Relaxed structures: InSn3Bi

Films of InSn3Bi were cut with (001) or (100) faces. Each has the bulk's composition, and bare surfaces. Indices refer to the conventional cell of the ordered crystal (P21/m). The in-plane lattice was held at the bulk's, and all atoms relaxed.

The (001) surface of InSn3Bi (P21/m), 8.7 Å film, relaxed in PBEsol:
10
Lattice="7.8002 0 0 0 4.0255 0 0 0 20.8425" pbc="T T F"
Bi 6.539 3.019 6.89
Sn 4.054 1.006 7.681
Sn 1.614 3.019 8.125
In 6.619 1.006 9.217
Sn 4.019 3.019 10.29
Sn 1.481 1.006 10.553
In 6.682 3.019 11.626
Sn 3.887 1.006 12.718
Sn 1.447 3.019 13.161
Bi 6.762 1.006 13.952

The (100) surface of InSn3Bi (P21/m), 7.7 Å film, relaxed in PBEsol:
10
Lattice="4.0255 0 0 0 8.7352 0 0 0 19.919" pbc="T T F"
In 3.019 1.267 6.655
Bi 1.006 3.843 7.64
Sn 3.019 6.5 8.122
Sn 1.006 0.056 8.823
Sn 3.019 2.381 9.634
Sn 1.006 5.327 10.285
Sn 3.019 7.653 11.096
Sn 1.006 1.209 11.797
Bi 3.019 3.866 12.279
In 1.006 6.441 13.264
